Computed properties of LiBaInCl6 (P312)

The starting structure is a calculated one from the Alexandria database (agm005090669).

We optimised the atoms and lattice with plane-wave HSE06 in our DFT code, keeping the symmetry. We then ran r2SCAN+SOC (our DFT code) on the result. For comparison we relaxed it with r2SCAN (our DFT code) and the machine-learned potential PET-MAD-S 1.6.

Computing times, on virtual CPUs of a shared AMD EPYC server
Method | k-points | One run
HSE06 (our DFT code) | 5×5×4 | 82 s on 2 CPUs
HSE06 (VASP) | 3×3×3 | not given
r2SCAN (our DFT code) | 5×5×4 | 50 s on 1 CPU
r2SCAN+SOC (our DFT code) | 5×5×4 | 79 s on 1 CPU
HISS (our DFT code) | 3×3×3 | 69 s on 1 CPU
PET-MAD-S 1.6 | n/a | under 1 s on 1 CPU
One run is the wall time to compute the 9-atom cell from scratch, at fixed geometry with those k-points, plus any analysis of its bands, orbitals and charges, which differs between methods. Semilocal runs correct the energies, forces and stresses of HSE06 (VASP) and HISS (our DFT code) for a coarse k-mesh, and a single run's time leaves them out.

The crystal is trigonal, P312 (No. 149), with a = 6.656 Å, c = 6.651 Å. Its sites are Li 1a (0, 0, 0); Cl 6l (0.3395, 0.3004, 0.217); In 1e (2/3, 1/3, 0); Ba 1d (1/3, 2/3, 1/2). Ba has 6 Cl at 3.10 Å; Li has 6 Cl at 2.58 Å; In has 6 Cl at 2.53 Å.

Band gap (eV): HSE06 gives 5.17, r2SCAN gives 4.35, r2SCAN+SOC gives 4.36
Formation energy (eV/atom): HSE06 gives −1.899, r2SCAN gives −2.043, PET-MAD-S 1.6 gives −2.056
Volume per atom (Å³): HSE06 gives 28.36, r2SCAN gives 28.14, PET-MAD-S 1.6 gives 27.95
Bulk modulus (GPa): PET-MAD-S 1.6 gives 28
Harmonic-mean electron mass (m_e): r2SCAN gives 0.741, r2SCAN+SOC gives 0.741
Shear modulus (GPa): PET-MAD-S 1.6 gives 11
Debye temperature from elasticity (K): PET-MAD-S 1.6 gives 209
Highest TO phonon at Γ (cm⁻¹): PET-MAD-S 1.6 gives 290

In HSE06 the gap is indirect; the conduction edge is mainly In s and Cl p.

At 0 K, PBEsol in our DFT code finds no imaginary vibration at the zone centre.